Relaxed structures: Pb2ZrTiO6

One point defect at a time was put into Pb2ZrTiO6: O vacancy (next to 1 Ti); Pb vacancy (site 2 of 2); Zr-on-Pb antisite (site 2 of 2). The perfect cell has 30 atoms. Its lattice was held, and the atoms relaxed.

A neutral O vacancy (next to 1 Ti) in Pb2ZrTiO6 (P4mm), 30-atom cell, spin-polarized, relaxed in PBEsol (Quantum ESPRESSO):
{"group": "Cmm2", "cell": {"a": 5.642, "b": 16.926, "c": 8.436}, "sites": [["O", "2b", 0, 0.5, 0.972], ["O", "4c", 0.25, 0.25, 0.2684], ["O", "4c", 0.25, 0.25, 0.7416], ["O", "4e", 0, 0.1618, 0.5029], ["O", "4e", 0, 0.1679, 0.9775], ["O", "8f", 0.2459, 0.4167, 0.2624], ["O", "8f", 0.2481, 0.418, 0.7428], ["Pb", "2a", 0, 0, 0.4726], ["Pb", "2a", 0, 0, 0.9237], ["Pb", "4e", 0, 0.3266, 0.9228], ["Pb", "4e", 0, 0.3356, 0.4535], ["Ti", "2b", 0, 0.5, 0.7415], ["Ti", "4e", 0, 0.1656, 0.7137], ["Zr", "2b", 0, 0.5, 0.2064], ["Zr", "4e", 0, 0.1659, 0.2135]]}

A neutral Pb vacancy (site 2 of 2) in Pb2ZrTiO6 (P4mm), 30-atom cell, relaxed in PBEsol (Quantum ESPRESSO):
{"group": "Cmm2", "cell": {"a": 5.642, "b": 16.926, "c": 8.436}, "sites": [["O", "2b", 0, 0.5, 0.4945], ["O", "2b", 0, 0.5, 0.9847], ["O", "4c", 0.25, 0.25, 0.2573], ["O", "4c", 0.25, 0.25, 0.7654], ["O", "4e", 0, 0.1445, 0.9795], ["O", "4e", 0, 0.178, 0.5113], ["O", "8f", 0.2366, 0.4118, 0.2673], ["O", "8f", 0.2477, 0.4175, 0.7413], ["Pb", "2a", 0, 0, 0.8859], ["Pb", "4e", 0, 0.3329, 0.4427], ["Pb", "4e", 0, 0.3484, 0.9352], ["Ti", "2b", 0, 0.5, 0.6961], ["Ti", "4e", 0, 0.1728, 0.7186], ["Zr", "2b", 0, 0.5, 0.2289], ["Zr", "4e", 0, 0.1615, 0.2154]]}

A neutral Zr-on-Pb antisite (site 2 of 2) in Pb2ZrTiO6 (P4mm), 30-atom cell, relaxed in PBEsol (Quantum ESPRESSO):
30
Lattice="-3.9894 -3.9894 0 0 0 -8.4358 7.9788 -3.9894 0" pbc="T T T"
O 1.97 -5.843 -8.303
O 2.13 -2.013 -8.303
O 5.869 -6.092 -8.221
Pb 4.003 -7.958 -7.793
Pb 0.058 -4.073 -7.72
Pb 3.899 -3.925 -7.72
O 5.97 -3.967 -6.492
O 0.016 -2.002 -6.492
O 4.034 -5.95 -6.188
O -1.967 -3.938 -6.188
Ti 6.028 -5.933 -6.135
Ti 2.077 -6.051 -5.992
O 1.952 -4.008 -6.029
O 3.965 -2.031 -6.029
Ti 1.922 -1.906 -5.992
O 6.413 -5.549 -4.272
O 2.245 -6.589 -4.218
O 1.383 -1.738 -4.218
Pb 4.15 -3.965 -4.111
Pb 0.018 -3.822 -4.111
Zr 7.78 -4.182 -3.368
O 3.966 -6.189 -2.398
O -2.206 -4.006 -2.398
O 1.971 -3.978 -2.43
O 3.994 -2.012 -2.43
O 6.092 -4.042 -2.05
O -0.059 -1.88 -2.05
Zr 1.954 -5.927 -1.847
Zr 2.045 -2.029 -1.847
Zr 5.899 -6.063 -1.707
